Crystal record: Ca2NiReO6 (I4/m)

The starting structure is that of Sr2MgReO6 (I4/m), with Mg replaced by Ni, and Sr replaced by Ca.

VASP relaxed the atoms and the lattice in PBE+U, with PBE PAW potentials (O, Ca_pv, Ni_pv, Re), a 520 eV cutoff, Gaussian smearing of 0.05 eV, U = 6.2 eV on Ni d and 6×6×6 k-points along the computed cell's own vectors. r2SCAN was run once at that geometry, with no U, from the same starting spins. The spins are collinear and spin–orbit coupling is left out, so no moment has an orbital part. An atom's moment is the part within a sphere round it, so the atoms' moments needn't add up to the cell's. In a test, such moments on V to Ni lay typically 0.2 to 0.4 μB from measured ordered moments. In a test, a search of spin orders like the one below ended with antiparallel spins for three in four known antiferromagnets, and with parallel ones for seven in eight ferromagnets.

Computing times, on virtual CPUs of a shared server
Method | k-points | Work | Runs | Total CPU time
PBE+U (VASP) | 6×6×6 | 1 cell of 10 atoms, relaxed | 14 | 4.7 h
r2SCAN (VASP) | 6×6×6 | 1 cell of 10 atoms, fixed geometry | 1 | 24 min
A total includes any relaxation, mostly from another method's geometry, and further runs for band edges, spin states, other properties or references, whose cells and meshes can differ.

A machine-learned potential finds that the relaxed structure, once disturbed, distorts and gains about 37 meV per atom or more. In a metal, r2SCAN tends to overstate moments. The PBE+U formation energy is against the pure elements, each relaxed by the same method but with no U on Ni. It includes the fitted corrections of Wang et al. (2021) that the Materials Project uses: −0.687 eV for each O and −2.541 eV for each Ni. In a test on known compounds, such values lay typically 0.05 eV per atom from measured enthalpies, and over 0.18 in one case of ten. It doesn't show whether the crystal is stable against other compounds.

The crystal is tetragonal, I4/m (No. 87), with a = 5.435 Å, c = 7.967 Å. These and the sites are of the conventional cell, and the computed one has 10 atoms.

Element | Site | Position | Spin moment in PBE+U (μB) | Spin moment in r2SCAN (μB)
O | 4e | 0, 0, 0.2446 | 0.06 | 0.07
O | 8h | 0.1737, 0.3086, 0 | 0.04 | 0.05
Ca | 4d | 0, 1/2, 1/4 | 0.02 | 0.01
Ni | 2b | 0, 0, 1/2 | 1.80 | 1.69
Re | 2a | 0, 0, 0 | 0.79 | 0.85

Property | Method and value
Net spin moment of the 10-atom cell | PBE+U gives 2.97 μB, r2SCAN gives 2.96 μB
Formation energy | PBE+U gives −2.456 eV/atom
Volume | PBE+U gives 11.77 Å³ per atom

In PBE+U the state given has parallel spins, and no gap or one of under 0.1 eV. Its spins started with sizes of 3 μB on Ni and 1 μB on Re. The crystal was first relaxed from a start with parallel spins, and two other patterns of signs were then tried at that geometry. The first state is the one given. The nearest other had antiparallel spins that don't cancel, with a net moment of 1.00 μB for this cell, and lay 2 meV per atom of Ni or Re above it. So small a difference leaves the true order open. The relaxation kept the symmetry of the atoms and their starting spins. Any distortions of under 0.02 Å were then averaged out.